Relaxed structures: Mg2Zn6S7Se

In Mg2Zn6S7Se, one S atom in 21 (site 4 of 7) was replaced by Cl or Te. All runs used one cell of 48 atoms, in which the atoms and the lattice relaxed.

Mg2Zn6S7Se (P3m1), relaxed in r2SCAN+rVV10:
{"group": "P3m1", "cell": {"a": 3.866, "c": 25.336}, "sites": [["Mg", "1a", 0, 0, 0.4993], ["Mg", "1a", 0, 0, 0.7519], ["S", "1a", 0, 0, 0.0913], ["S", "1a", 0, 0, 0.3438], ["S", "1a", 0, 0, 0.5959], ["S", "1a", 0, 0, 0.8485], ["S", "1b", "1/3", "2/3", 0.7177], ["S", "1c", "2/3", "1/3", 0.465], ["S", "1c", "2/3", "1/3", 0.9704], ["Se", "1b", "1/3", "2/3", 0.2169], ["Zn", "1a", 0, 0, 0.2523], ["Zn", "1a", 0, 0, 0.9994], ["Zn", "1b", "1/3", "2/3", 0.1203], ["Zn", "1b", "1/3", "2/3", 0.6259], ["Zn", "1c", "2/3", "1/3", 0.3731], ["Zn", "1c", "2/3", "1/3", 0.8784]]}

Mg2Zn6S7Se (P3m1), relaxed in HSE06:
{"group": "P3m1", "cell": {"a": 3.902, "c": 25.514}, "sites": [["Mg", "1a", 0, 0, 0.2488], ["Mg", "1a", 0, 0, 0.5005], ["S", "1a", 0, 0, 0.1525], ["S", "1a", 0, 0, 0.4041], ["S", "1a", 0, 0, 0.6555], ["S", "1a", 0, 0, 0.9089], ["S", "1b", "1/3", "2/3", 0.2821], ["S", "1c", "2/3", "1/3", 0.0303], ["S", "1c", "2/3", "1/3", 0.5339], ["Se", "1b", "1/3", "2/3", 0.7827], ["Zn", "1a", 0, 0, 0.0011], ["Zn", "1a", 0, 0, 0.7473], ["Zn", "1b", "1/3", "2/3", 0.3741], ["Zn", "1b", "1/3", "2/3", 0.8796], ["Zn", "1c", "2/3", "1/3", 0.1225], ["Zn", "1c", "2/3", "1/3", 0.626]]}

Cl substituting for S (site 4 of 7) in Mg2Zn6S7Se (P3m1), 1 in 21, relaxed in r2SCAN:
{"group": "P31m", "cell": {"a": 6.772, "c": 25.473}, "sites": [["Cl", "1a", 0, 0, 0.969], ["Mg", "3c", 0, 0.6656, 0.7493], ["Mg", "3c", 0, 0.6667, 0.4991], ["S", "1a", 0, 0, 0.4659], ["S", "2b", "1/3", "2/3", 0.4659], ["S", "2b", "1/3", "2/3", 0.9686], ["S", "3c", 0, 0.3326, 0.7168], ["S", "3c", 0, 0.6653, 0.8468], ["S", "3c", 0, 0.6666, 0.5958], ["S", "3c", 0, 0.6666, 0.3452], ["S", "3c", 0, 0.6679, 0.0927], ["Se", "3c", 0, 0.3332, 0.2188], ["Zn", "1a", 0, 0, 0.374], ["Zn", "1a", 0, 0, 0.8687], ["Zn", "2b", "1/3", "2/3", 0.374], ["Zn", "2b", "1/3", "2/3", 0.8755], ["Zn", "3c", 0, 0.3332, 0.6246], ["Zn", "3c", 0, 0.3348, 0.1226], ["Zn", "3c", 0, 0.6384, 0.0026], ["Zn", "3c", 0, 0.6666, 0.254]]}

Cl substituting for S (site 4 of 7) in Mg2Zn6S7Se (P3m1), 1 in 21, relaxed in PBEsol:
{"group": "P31m", "cell": {"a": 6.733, "c": 25.358}, "sites": [["Cl", "1a", 0, 0, 0.9697], ["Mg", "3c", 0, 0.6656, 0.7498], ["Mg", "3c", 0, 0.6667, 0.499], ["S", "1a", 0, 0, 0.4651], ["S", "2b", "1/3", "2/3", 0.4651], ["S", "2b", "1/3", "2/3", 0.969], ["S", "3c", 0, 0.3326, 0.7165], ["S", "3c", 0, 0.6652, 0.8478], ["S", "3c", 0, 0.6666, 0.596], ["S", "3c", 0, 0.6667, 0.3448], ["S", "3c", 0, 0.6681, 0.0929], ["Se", "3c", 0, 0.3332, 0.2184], ["Zn", "1a", 0, 0, 0.3734], ["Zn", "1a", 0, 0, 0.8696], ["Zn", "2b", "1/3", "2/3", 0.3734], ["Zn", "2b", "1/3", "2/3", 0.876], ["Zn", "3c", 0, 0.3332, 0.6245], ["Zn", "3c", 0, 0.335, 0.1223], ["Zn", "3c", 0, 0.6396, 0.0027], ["Zn", "3c", 0, 0.6666, 0.2537]]}

Cl substituting for S (site 4 of 7) in Mg2Zn6S7Se (P3m1), 1 in 21, relaxed in r2SCAN+rVV10:
{"group": "P31m", "cell": {"a": 6.745, "c": 25.377}, "sites": [["Cl", "1a", 0, 0, 0.9693], ["Mg", "3c", 0, 0.6656, 0.7495], ["Mg", "3c", 0, 0.6667, 0.4991], ["S", "1a", 0, 0, 0.4657], ["S", "2b", "1/3", "2/3", 0.4657], ["S", "2b", "1/3", "2/3", 0.9687], ["S", "3c", 0, 0.3325, 0.7168], ["S", "3c", 0, 0.6653, 0.8471], ["S", "3c", 0, 0.6666, 0.5958], ["S", "3c", 0, 0.6667, 0.345], ["S", "3c", 0, 0.6681, 0.0927], ["Se", "3c", 0, 0.3332, 0.2186], ["Zn", "1a", 0, 0, 0.3737], ["Zn", "1a", 0, 0, 0.8692], ["Zn", "2b", "1/3", "2/3", 0.3738], ["Zn", "2b", "1/3", "2/3", 0.8757], ["Zn", "3c", 0, 0.3332, 0.6246], ["Zn", "3c", 0, 0.335, 0.1224], ["Zn", "3c", 0, 0.6396, 0.0025], ["Zn", "3c", 0, 0.6666, 0.2538]]}

Cl substituting for S (site 4 of 7) in Mg2Zn6S7Se (P3m1), 1 in 21, relaxed in HSE06:
{"group": "P31m", "cell": {"a": 6.808, "c": 25.593}, "sites": [["Cl", "1a", 0, 0, 0.9686], ["Mg", "3c", 0, 0.6655, 0.7487], ["Mg", "3c", 0, 0.6667, 0.4993], ["S", "1a", 0, 0, 0.4668], ["S", "2b", "1/3", "2/3", 0.4668], ["S", "2b", "1/3", "2/3", 0.9681], ["S", "3c", 0, 0.3326, 0.7168], ["S", "3c", 0, 0.6652, 0.8458], ["S", "3c", 0, 0.6666, 0.5955], ["S", "3c", 0, 0.6666, 0.3459], ["S", "3c", 0, 0.6677, 0.0928], ["Se", "3c", 0, 0.3332, 0.2192], ["Zn", "1a", 0, 0, 0.3748], ["Zn", "1a", 0, 0, 0.8673], ["Zn", "2b", "1/3", "2/3", 0.3748], ["Zn", "2b", "1/3", "2/3", 0.8745], ["Zn", "3c", 0, 0.3332, 0.6245], ["Zn", "3c", 0, 0.3347, 0.1229], ["Zn", "3c", 0, 0.6379, 0.0024], ["Zn", "3c", 0, 0.6666, 0.2544]]}

Te substituting for S (site 4 of 7) in Mg2Zn6S7Se (P3m1), 1 in 21, relaxed in r2SCAN:
{"group": "P31m", "cell": {"a": 6.761, "c": 25.544}, "sites": [["Mg", "3c", 0, 0.6642, 0.7488], ["Mg", "3c", 0, 0.6667, 0.4987], ["S", "1a", 0, 0, 0.4654], ["S", "2b", "1/3", "2/3", 0.4654], ["S", "2b", "1/3", "2/3", 0.9697], ["S", "3c", 0, 0.3315, 0.7156], ["S", "3c", 0, 0.6614, 0.845], ["S", "3c", 0, 0.6624, 0.0945], ["S", "3c", 0, 0.6664, 0.5949], ["S", "3c", 0, 0.6665, 0.3452], ["Se", "3c", 0, 0.3326, 0.2193], ["Te", "1a", 0, 0, 0.9702], ["Zn", "1a", 0, 0, 0.3739], ["Zn", "1a", 0, 0, 0.8693], ["Zn", "2b", "1/3", "2/3", 0.374], ["Zn", "2b", "1/3", "2/3", 0.8768], ["Zn", "3c", 0, 0.3314, 0.1231], ["Zn", "3c", 0, 0.3329, 0.6243], ["Zn", "3c", 0, 0.6387, 0.0031], ["Zn", "3c", 0, 0.6662, 0.254]]}

Te substituting for S (site 4 of 7) in Mg2Zn6S7Se (P3m1), 1 in 21, relaxed in PBEsol:
{"group": "P31m", "cell": {"a": 6.722, "c": 25.432}, "sites": [["Mg", "3c", 0, 0.664, 0.7494], ["Mg", "3c", 0, 0.6667, 0.4987], ["S", "1a", 0, 0, 0.4646], ["S", "2b", "1/3", "2/3", 0.4647], ["S", "2b", "1/3", "2/3", 0.97], ["S", "3c", 0, 0.3313, 0.7154], ["S", "3c", 0, 0.6613, 0.8459], ["S", "3c", 0, 0.6626, 0.0945], ["S", "3c", 0, 0.6664, 0.5952], ["S", "3c", 0, 0.6665, 0.3448], ["Se", "3c", 0, 0.3325, 0.219], ["Te", "1a", 0, 0, 0.9705], ["Zn", "1a", 0, 0, 0.3733], ["Zn", "1a", 0, 0, 0.8697], ["Zn", "2b", "1/3", "2/3", 0.3734], ["Zn", "2b", "1/3", "2/3", 0.8774], ["Zn", "3c", 0, 0.3314, 0.1229], ["Zn", "3c", 0, 0.3329, 0.6242], ["Zn", "3c", 0, 0.6384, 0.0033], ["Zn", "3c", 0, 0.6662, 0.2538]]}

Te substituting for S (site 4 of 7) in Mg2Zn6S7Se (P3m1), 1 in 21, relaxed in r2SCAN+rVV10:
{"group": "P31m", "cell": {"a": 6.734, "c": 25.459}, "sites": [["Mg", "3c", 0, 0.6641, 0.749], ["Mg", "3c", 0, 0.6667, 0.4987], ["S", "1a", 0, 0, 0.4652], ["S", "2b", "1/3", "2/3", 0.4652], ["S", "2b", "1/3", "2/3", 0.9698], ["S", "3c", 0, 0.3314, 0.7156], ["S", "3c", 0, 0.6613, 0.8452], ["S", "3c", 0, 0.6624, 0.0945], ["S", "3c", 0, 0.6664, 0.5949], ["S", "3c", 0, 0.6665, 0.345], ["Se", "3c", 0, 0.3325, 0.2192], ["Te", "1a", 0, 0, 0.9704], ["Zn", "1a", 0, 0, 0.3736], ["Zn", "1a", 0, 0, 0.8694], ["Zn", "2b", "1/3", "2/3", 0.3738], ["Zn", "2b", "1/3", "2/3", 0.8771], ["Zn", "3c", 0, 0.3312, 0.123], ["Zn", "3c", 0, 0.3329, 0.6243], ["Zn", "3c", 0, 0.6384, 0.0032], ["Zn", "3c", 0, 0.6662, 0.2539]]}

Te substituting for S (site 4 of 7) in Mg2Zn6S7Se (P3m1), 1 in 21, relaxed in HSE06:
{"group": "P31m", "cell": {"a": 6.797, "c": 25.639}, "sites": [["Mg", "3c", 0, 0.6642, 0.7483], ["Mg", "3c", 0, 0.6667, 0.4989], ["S", "1a", 0, 0, 0.4663], ["S", "2b", "1/3", "2/3", 0.4664], ["S", "2b", "1/3", "2/3", 0.9692], ["S", "3c", 0, 0.3315, 0.7158], ["S", "3c", 0, 0.6617, 0.8442], ["S", "3c", 0, 0.6626, 0.0944], ["S", "3c", 0, 0.6664, 0.5948], ["S", "3c", 0, 0.6665, 0.3457], ["Se", "3c", 0, 0.3326, 0.2196], ["Te", "1a", 0, 0, 0.9698], ["Zn", "1a", 0, 0, 0.3746], ["Zn", "1a", 0, 0, 0.8687], ["Zn", "2b", "1/3", "2/3", 0.3747], ["Zn", "2b", "1/3", "2/3", 0.8761], ["Zn", "3c", 0, 0.3317, 0.1231], ["Zn", "3c", 0, 0.3329, 0.6243], ["Zn", "3c", 0, 0.639, 0.0027], ["Zn", "3c", 0, 0.6663, 0.2542]]}
